Relaxed structures: K2AgFeF6

A uniaxial stress strained K2AgFeF6 along [111]. Positive strain is tensile. The atoms and the rest of the lattice relaxed, so that the only stress is the imposed one.

K2AgFeF6 (Fm-3m), spin-polarized, not the ground state, unstable to distortion according to a learned potential, relaxed in PBE (GPAW):
{"group": "Fm-3m", "cell": {"a": 8.737}, "sites": [["Ag", "4b", 0, 0, 0.5], ["F", "24e", 0, 0, 0.2255], ["Fe", "4a", 0, 0, 0], ["K", "8c", 0.25, 0.25, 0.25]]}

K2AgFeF6 (Fm-3m), -2% uniaxial strain along [111], spin-polarized, not the ground state, relaxed in PBE (GPAW):
{"group": "R-3m", "cell": {"a": 6.227, "c": 14.831}, "sites": [["Ag", "3b", 0, 0, 0.5], ["F", "18h", 0.035, 0.5175, 0.7432], ["Fe", "3a", 0, 0, 0], ["K", "6c", 0, 0, 0.2485]]}

K2AgFeF6 (Fm-3m), +1% uniaxial strain along [111], spin-polarized, not the ground state, relaxed in PBE (GPAW):
{"group": "R-3m", "cell": {"a": 6.146, "c": 15.285}, "sites": [["Ag", "3b", 0, 0, 0.5], ["F", "18h", 0.031, 0.5155, 0.741], ["Fe", "3a", 0, 0, 0], ["K", "6c", 0, 0, 0.2516]]}

K2AgFeF6 (Fm-3m), +2% uniaxial strain along [111], spin-polarized, not the ground state, relaxed in PBE (GPAW):
{"group": "R-3m", "cell": {"a": 6.12, "c": 15.436}, "sites": [["Ag", "3b", 0, 0, 0.5], ["F", "18h", 0.0292, 0.5146, 0.7401], ["Fe", "3a", 0, 0, 0], ["K", "6c", 0, 0, 0.2537]]}

K2AgFeF6 (Fm-3m), +2% uniaxial strain along [111], other dimensions held, spin-polarized, not the ground state, relaxed in PBE (GPAW):
{"group": "R-3m", "cell": {"a": 6.178, "c": 15.436}, "sites": [["Ag", "3b", 0, 0, 0.5], ["F", "18h", 0.0314, 0.5157, 0.7404], ["Fe", "3a", 0, 0, 0], ["K", "6c", 0, 0, 0.2529]]}
